Relaxed structures: SiC

Biaxial strain was applied to SiC in the (001) plane. Positive strain is tensile. The atoms and the rest of the lattice relaxed, so that the only stress is the imposed one.

SiC (Cmmm), relaxed in PBEsol+D3(BJ) (GPAW):
{"group": "Cmmm", "cell": {"a": 3.764, "b": 9.652, "c": 3.138}, "sites": [["C", "4i", 0, 0.0709, 0], ["Si", "4j", 0, 0.1767, 0.5]]}

SiC (Cmmm), relaxed in SCAN+rVV10 (VASP):
{"group": "Cmmm", "cell": {"a": 3.8, "b": 9.624, "c": 3.141}, "sites": [["C", "4i", 0, 0.071, 0], ["Si", "4j", 0, 0.1769, 0.5]]}

SiC (Cmmm), -0.8% biaxial strain in the (001) plane, relaxed in r2SCAN+D3(BJ) (VASP):
{"group": "Cmmm", "cell": {"a": 3.76, "b": 9.549, "c": 3.147}, "sites": [["C", "4i", 0, 0.0716, 0], ["Si", "4j", 0, 0.1768, 0.5]]}

SiC (Cmmm), -0.8% biaxial strain in the (001) plane, relaxed in rev-vdW-DF2 (VASP):
{"group": "Cmmm", "cell": {"a": 3.777, "b": 9.609, "c": 3.165}, "sites": [["C", "4i", 0, 0.0714, 0], ["Si", "4j", 0, 0.1768, 0.5]]}

SiC (Cmmm), -0.8% biaxial strain in the (001) plane, relaxed in PBEsol+D3(BJ) (GPAW):
{"group": "Cmmm", "cell": {"a": 3.734, "b": 9.574, "c": 3.146}, "sites": [["C", "4i", 0, 0.0714, 0], ["Si", "4j", 0, 0.1767, 0.5]]}

SiC (Cmmm), -0.8% biaxial strain in the (001) plane, relaxed in SCAN+rVV10 (VASP):
{"group": "Cmmm", "cell": {"a": 3.77, "b": 9.547, "c": 3.148}, "sites": [["C", "4i", 0, 0.0715, 0], ["Si", "4j", 0, 0.177, 0.5]]}

SiC (Cmmm), -0.8% biaxial strain in the (001) plane, relaxed in HSE06+D3(BJ) (VASP):
{"group": "Cmmm", "cell": {"a": 3.732, "b": 9.51, "c": 3.136}, "sites": [["C", "4i", 0, 0.0713, 0], ["Si", "4j", 0, 0.1769, 0.5]]}

SiC (Cmmm), +0.8% biaxial strain in the (001) plane, relaxed in r2SCAN+D3(BJ) (VASP):
{"group": "Cmmm", "cell": {"a": 3.821, "b": 9.703, "c": 3.134}, "sites": [["C", "4i", 0, 0.0707, 0], ["Si", "4j", 0, 0.1767, 0.5]]}

SiC (Cmmm), +0.8% biaxial strain in the (001) plane, relaxed in rev-vdW-DF2 (VASP):
{"group": "Cmmm", "cell": {"a": 3.838, "b": 9.764, "c": 3.151}, "sites": [["C", "4i", 0, 0.0705, 0], ["Si", "4j", 0, 0.1767, 0.5]]}

SiC (Cmmm), +0.8% biaxial strain in the (001) plane, relaxed in PBEsol+D3(BJ) (GPAW):
{"group": "Cmmm", "cell": {"a": 3.794, "b": 9.729, "c": 3.131}, "sites": [["C", "4i", 0, 0.0705, 0], ["Si", "4j", 0, 0.1767, 0.5]]}

SiC (Cmmm), +0.8% biaxial strain in the (001) plane, relaxed in SCAN+rVV10 (VASP):
{"group": "Cmmm", "cell": {"a": 3.831, "b": 9.701, "c": 3.134}, "sites": [["C", "4i", 0, 0.0706, 0], ["Si", "4j", 0, 0.1768, 0.5]]}

SiC (Cmmm), +0.8% biaxial strain in the (001) plane, relaxed in HSE06+D3(BJ) (VASP):
{"group": "Cmmm", "cell": {"a": 3.792, "b": 9.664, "c": 3.122}, "sites": [["C", "4i", 0, 0.0704, 0], ["Si", "4j", 0, 0.1768, 0.5]]}

SiC (Cmmm), +1.6% biaxial strain in the (001) plane, relaxed in r2SCAN+D3(BJ) (VASP):
{"group": "Cmmm", "cell": {"a": 3.851, "b": 9.78, "c": 3.128}, "sites": [["C", "4i", 0, 0.0703, 0], ["Si", "4j", 0, 0.1766, 0.5]]}

SiC (Cmmm), +1.6% biaxial strain in the (001) plane, relaxed in rev-vdW-DF2 (VASP):
{"group": "Cmmm", "cell": {"a": 3.869, "b": 9.842, "c": 3.145}, "sites": [["C", "4i", 0, 0.07, 0], ["Si", "4j", 0, 0.1766, 0.5]]}

SiC (Cmmm), +1.6% biaxial strain in the (001) plane, relaxed in PBEsol+D3(BJ) (GPAW):
{"group": "Cmmm", "cell": {"a": 3.824, "b": 9.806, "c": 3.123}, "sites": [["C", "4i", 0, 0.0701, 0], ["Si", "4j", 0, 0.1766, 0.5]]}

SiC (Cmmm), +1.6% biaxial strain in the (001) plane, relaxed in SCAN+rVV10 (VASP):
{"group": "Cmmm", "cell": {"a": 3.861, "b": 9.778, "c": 3.128}, "sites": [["C", "4i", 0, 0.0702, 0], ["Si", "4j", 0, 0.1767, 0.5]]}

SiC (Cmmm), +1.6% biaxial strain in the (001) plane, relaxed in HSE06+D3(BJ) (VASP):
{"group": "Cmmm", "cell": {"a": 3.822, "b": 9.741, "c": 3.115}, "sites": [["C", "4i", 0, 0.07, 0], ["Si", "4j", 0, 0.1768, 0.5]]}

SiC (Cmmm), +1.6% biaxial strain in the (001) plane, other dimensions held, relaxed in r2SCAN+D3(BJ) (VASP):
{"group": "Cmmm", "cell": {"a": 3.851, "b": 9.78, "c": 3.141}, "sites": [["C", "4i", 0, 0.0703, 0], ["Si", "4j", 0, 0.1765, 0.5]]}

SiC (Cmmm), +1.6% biaxial strain in the (001) plane, other dimensions held, relaxed in rev-vdW-DF2 (VASP):
{"group": "Cmmm", "cell": {"a": 3.869, "b": 9.842, "c": 3.158}, "sites": [["C", "4i", 0, 0.0701, 0], ["Si", "4j", 0, 0.1765, 0.5]]}

SiC (Cmmm), +1.6% biaxial strain in the (001) plane, other dimensions held, relaxed in PBEsol+D3(BJ) (GPAW):
{"group": "Cmmm", "cell": {"a": 3.824, "b": 9.806, "c": 3.138}, "sites": [["C", "4i", 0, 0.0701, 0], ["Si", "4j", 0, 0.1765, 0.5]]}

SiC (Cmmm), +1.6% biaxial strain in the (001) plane, other dimensions held, relaxed in SCAN+rVV10 (VASP):
{"group": "Cmmm", "cell": {"a": 3.861, "b": 9.778, "c": 3.141}, "sites": [["C", "4i", 0, 0.0702, 0], ["Si", "4j", 0, 0.1766, 0.5]]}

SiC (Cmmm), +1.6% biaxial strain in the (001) plane, other dimensions held, relaxed in HSE06+D3(BJ) (VASP):
{"group": "Cmmm", "cell": {"a": 3.822, "b": 9.741, "c": 3.129}, "sites": [["C", "4i", 0, 0.07, 0], ["Si", "4j", 0, 0.1766, 0.5]]}
